Relaxed structures: Cu2SSe

One point defect at a time was put into Cu2SSe: S vacancy (site 1 of 3); S vacancy (site 2 of 3). The perfect cell has 36 atoms. Its lattice was held, and the atoms relaxed.

Cu2SSe (P3m1), relaxed in PBE (VASP):
{"group": "P3m1", "cell": {"a": 3.888, "c": 17.124}, "sites": [["Cu", "1b", "1/3", "2/3", 0.2846], ["Cu", "1b", "1/3", "2/3", 0.6069], ["Cu", "1b", "1/3", "2/3", 0.8804], ["Cu", "1c", "2/3", "1/3", 0.0948], ["Cu", "1c", "2/3", "1/3", 0.3861], ["Cu", "1c", "2/3", "1/3", 0.7562], ["S", "1a", 0, 0, 0.0642], ["S", "1a", 0, 0, 0.5709], ["S", "1b", "1/3", "2/3", 0.7458], ["Se", "1a", 0, 0, 0.4371], ["Se", "1a", 0, 0, 0.9303], ["Se", "1c", "2/3", "1/3", 0.2427]]}

A neutral S vacancy (site 1 of 3) in Cu2SSe (P3m1), 36-atom cell, relaxed in PBE (VASP):
{"group": "P31m", "cell": {"a": 6.734, "c": 17.124}, "sites": [["Cu", "3c", 0, 0.3089, 0.3865], ["Cu", "3c", 0, 0.3325, 0.0954], ["Cu", "3c", 0, 0.3392, 0.7522], ["Cu", "3c", 0, 0.566, 0.6189], ["Cu", "3c", 0, 0.6637, 0.8796], ["Cu", "3c", 0, 0.6665, 0.2877], ["S", "1a", 0, 0, 0.0615], ["S", "2b", "1/3", "2/3", 0.063], ["S", "2b", "1/3", "2/3", 0.5642], ["S", "3c", 0, 0.6732, 0.7449], ["Se", "1a", 0, 0, 0.4525], ["Se", "1a", 0, 0, 0.9275], ["Se", "2b", "1/3", "2/3", 0.4278], ["Se", "2b", "1/3", "2/3", 0.9295], ["Se", "3c", 0, 0.3334, 0.2411]]}

A neutral S vacancy (site 2 of 3) in Cu2SSe (P3m1), 36-atom cell, relaxed in PBE (VASP):
{"group": "P31m", "cell": {"a": 6.734, "c": 17.124}, "sites": [["Cu", "3c", 0, 0.3301, 0.7533], ["Cu", "3c", 0, 0.336, 0.3852], ["Cu", "3c", 0, 0.4371, 0.1097], ["Cu", "3c", 0, 0.6487, 0.2802], ["Cu", "3c", 0, 0.6682, 0.6068], ["Cu", "3c", 0, 0.6995, 0.8827], ["S", "1a", 0, 0, 0.5678], ["S", "2b", "1/3", "2/3", 0.0573], ["S", "2b", "1/3", "2/3", 0.5695], ["S", "3c", 0, 0.6645, 0.7452], ["Se", "1a", 0, 0, 0.4337], ["Se", "1a", 0, 0, 0.9541], ["Se", "2b", "1/3", "2/3", 0.4358], ["Se", "2b", "1/3", "2/3", 0.9216], ["Se", "3c", 0, 0.3169, 0.2408]]}
